Relaxed structures: HfAuAg

Films of HfAuAg with (100) faces were cut to different thicknesses. Each has the bulk's composition, and bare surfaces. The in-plane lattice was held at the bulk's, and all atoms relaxed.

The (100) surface of HfAuAg (P4/nmm), 5.1 Å film, relaxed in r2SCAN:
9
Lattice="3.4534 0 0 0 9.3975 0 0 0 16.4289" pbc="T T F"
Au 0 2.256 6.44
Ag 0 5.394 6.511
Hf 0 8.589 6.67
Hf 1.727 1.079 8.214
Ag 1.727 3.976 8.214
Au 1.727 6.937 8.214
Hf 0 8.589 9.759
Ag 0 5.394 9.918
Au 0 2.256 9.989

The (100) surface of HfAuAg (P4/nmm), 5.1 Å film, relaxed in PBEsol:
9
Lattice="3.4285 0 0 0 9.2756 0 0 0 16.4289" pbc="T T F"
Au 0 2.26 6.487
Ag 0 5.321 6.555
Hf 0 8.471 6.646
Hf 1.714 1.018 8.214
Ag 1.714 3.899 8.214
Au 1.714 6.873 8.214
Hf 0 8.471 9.783
Au 0 2.26 9.941
Ag 0 5.321 9.874

The (100) surface of HfAuAg (P4/nmm), 6.9 Å film, relaxed in r2SCAN:
12
Lattice="3.4534 0 0 0 9.3975 0 0 0 18.1434" pbc="T T F"
Ag 0 5.289 6.427
Au 0 2.219 6.544
Hf 0 8.657 6.644
Au 1.727 6.931 7.934
Ag 1.727 3.978 8.18
Hf 1.727 1.049 8.321
Hf 0 8.349 9.823
Ag 0 5.419 9.963
Au 0 2.467 10.21
Hf 1.727 0.74 11.5
Au 1.727 7.179 11.599
Ag 1.727 4.109 11.716

The (100) surface of HfAuAg (P4/nmm), 6.9 Å film, relaxed in PBEsol:
12
Lattice="3.4285 0 0 0 9.2756 0 0 0 18.1434" pbc="T T F"
Ag 0 5.223 6.474
Au 0 2.217 6.565
Hf 0 8.544 6.641
Au 1.714 6.845 7.972
Ag 1.714 3.919 8.202
Hf 1.714 1.028 8.32
Hf 0 8.248 9.824
Ag 0 5.357 9.941
Au 0 2.43 10.171
Hf 1.714 0.731 11.502
Au 1.714 7.059 11.579
Ag 1.714 4.053 11.669

The (100) surface of HfAuAg (P4/nmm), 8.6 Å film, relaxed in r2SCAN:
15
Lattice="3.4534 0 0 0 9.3975 0 0 0 19.8579" pbc="T T F"
Au 0 2.132 6.45
Ag 0 5.46 6.416
Hf 0 8.583 6.656
Ag 1.727 3.992 8.041
Au 1.727 6.964 8.107
Hf 1.727 1.007 8.258
Au 0 2.54 9.929
Ag 0 5.398 9.929
Hf 0 8.448 9.929
Hf 1.727 1.007 11.6
Ag 1.727 3.992 11.817
Au 1.727 6.964 11.75
Hf 0 8.583 13.202
Au 0 2.132 13.408
Ag 0 5.46 13.441

The (100) surface of HfAuAg (P4/nmm), 8.6 Å film, relaxed in PBEsol:
15
Lattice="3.4285 0 0 0 9.2756 0 0 0 19.8579" pbc="T T F"
Au 0 2.17 6.513
Ag 0 5.349 6.475
Hf 0 8.483 6.648
Ag 1.714 3.935 8.103
Au 1.714 6.876 8.118
Hf 1.714 0.972 8.267
Au 0 2.487 9.929
Ag 0 5.339 9.929
Hf 0 8.325 9.929
Hf 1.714 0.972 11.591
Au 1.714 6.876 11.74
Ag 1.714 3.935 11.755
Hf 0 8.483 13.21
Au 0 2.17 13.345
Ag 0 5.349 13.383

The (100) surface of HfAuAg (P4/nmm), 10.3 Å film, relaxed in r2SCAN:
18
Lattice="3.4534 0 0 0 9.3975 0 0 0 21.5723" pbc="T T F"
Au 0 2.118 6.439
Ag 0 5.456 6.417
Hf 0 8.597 6.644
Ag 1.727 3.961 8.026
Au 1.727 6.962 8.093
Hf 1.727 1.011 8.262
Ag 0 5.363 9.854
Hf 0 8.437 9.92
Au 0 2.489 9.971
Au 1.727 6.909 11.602
Hf 1.727 0.96 11.652
Ag 1.727 4.034 11.719
Hf 0 8.386 13.31
Au 0 2.436 13.48
Ag 0 5.437 13.546
Hf 1.727 0.801 14.929
Au 1.727 7.279 15.134
Ag 1.727 3.942 15.156

The (100) surface of HfAuAg (P4/nmm), 10.3 Å film, relaxed in PBEsol:
18
Lattice="3.4285 0 0 0 9.2756 0 0 0 21.5723" pbc="T T F"
Au 0 2.156 6.496
Ag 0 5.357 6.481
Hf 0 8.501 6.647
Ag 1.714 3.912 8.091
Au 1.714 6.882 8.112
Hf 1.714 0.997 8.275
Ag 0 5.307 9.868
Hf 0 8.332 9.921
Au 0 2.452 9.98
Au 1.714 6.824 11.593
Hf 1.714 0.944 11.651
Ag 1.714 3.969 11.704
Hf 0 8.279 13.297
Au 0 2.394 13.46
Ag 0 5.363 13.482
Hf 1.714 0.774 14.926
Ag 1.714 3.919 15.092
Au 1.714 7.12 15.076
